Relaxed structures: YbSe

Biaxial strain was applied to YbSe in the (001) plane. Positive strain is tensile. The atoms and the rest of the lattice relaxed, so that the only stress is the imposed one.

YbSe (Fm-3m), relaxed in PBEsol (VASP) (doubtful):
{"group": "Fm-3m", "cell": {"a": 5.795}, "sites": [["Se", "4a", 0, 0, 0], ["Yb", "4b", 0, 0, 0.5]]}

YbSe (Fm-3m), relaxed in PBE (ABINIT):
{"group": "Fm-3m", "cell": {"a": 5.863}, "sites": [["Se", "4a", 0, 0, 0], ["Yb", "4b", 0, 0, 0.5]]}

YbSe (Fm-3m), relaxed in TPSS (VASP):
{"group": "Fm-3m", "cell": {"a": 5.89}, "sites": [["Se", "4a", 0, 0, 0], ["Yb", "4b", 0, 0, 0.5]]}

YbSe (Fm-3m), +1% biaxial strain in the (001) plane, relaxed in PBEsol (VASP) (doubtful):
{"group": "I4/mmm", "cell": {"a": 4.138, "c": 5.783}, "sites": [["Se", "2a", 0, 0, 0], ["Yb", "2b", 0, 0, 0.5]]}

YbSe (Fm-3m), +1% biaxial strain in the (001) plane, relaxed in PBE (ABINIT):
{"group": "I4/mmm", "cell": {"a": 4.189, "c": 5.855}, "sites": [["Se", "2a", 0, 0, 0], ["Yb", "2b", 0, 0, 0.5]]}

YbSe (Fm-3m), +1% biaxial strain in the (001) plane, relaxed in TPSS (VASP):
{"group": "I4/mmm", "cell": {"a": 4.207, "c": 5.878}, "sites": [["Se", "2a", 0, 0, 0], ["Yb", "2b", 0, 0, 0.5]]}

YbSe (Fm-3m), +2% biaxial strain in the (001) plane, relaxed in PBEsol (VASP) (doubtful):
{"group": "I4/mmm", "cell": {"a": 4.179, "c": 5.771}, "sites": [["Se", "2a", 0, 0, 0], ["Yb", "2b", 0, 0, 0.5]]}

YbSe (Fm-3m), +2% biaxial strain in the (001) plane, relaxed in PBE (ABINIT):
{"group": "I4/mmm", "cell": {"a": 4.23, "c": 5.849}, "sites": [["Se", "2a", 0, 0, 0], ["Yb", "2b", 0, 0, 0.5]]}

YbSe (Fm-3m), +2% biaxial strain in the (001) plane, relaxed in TPSS (VASP):
{"group": "I4/mmm", "cell": {"a": 4.249, "c": 5.866}, "sites": [["Se", "2a", 0, 0, 0], ["Yb", "2b", 0, 0, 0.5]]}

YbSe (Fm-3m), +3% biaxial strain in the (001) plane, relaxed in PBEsol (VASP) (doubtful):
{"group": "I4/mmm", "cell": {"a": 4.22, "c": 5.76}, "sites": [["Se", "2a", 0, 0, 0], ["Yb", "2b", 0, 0, 0.5]]}

YbSe (Fm-3m), +3% biaxial strain in the (001) plane, relaxed in PBE (ABINIT):
{"group": "I4/mmm", "cell": {"a": 4.272, "c": 5.838}, "sites": [["Se", "2a", 0, 0, 0], ["Yb", "2b", 0, 0, 0.5]]}

YbSe (Fm-3m), +3% biaxial strain in the (001) plane, relaxed in TPSS (VASP):
{"group": "I4/mmm", "cell": {"a": 4.29, "c": 5.854}, "sites": [["Se", "2a", 0, 0, 0], ["Yb", "2b", 0, 0, 0.5]]}

YbSe (Fm-3m), +3% biaxial strain in the (001) plane, other dimensions held, relaxed in PBEsol (VASP) (doubtful):
{"group": "I4/mmm", "cell": {"a": 4.22, "c": 5.795}, "sites": [["Se", "2a", 0, 0, 0], ["Yb", "2b", 0, 0, 0.5]]}

YbSe (Fm-3m), +3% biaxial strain in the (001) plane, other dimensions held, relaxed in PBE (ABINIT):
{"group": "I4/mmm", "cell": {"a": 4.272, "c": 5.865}, "sites": [["Se", "2a", 0, 0, 0], ["Yb", "2b", 0, 0, 0.5]]}

YbSe (Fm-3m), +3% biaxial strain in the (001) plane, other dimensions held, relaxed in TPSS (VASP):
{"group": "I4/mmm", "cell": {"a": 4.29, "c": 5.891}, "sites": [["Se", "2a", 0, 0, 0], ["Yb", "2b", 0, 0, 0.5]]}
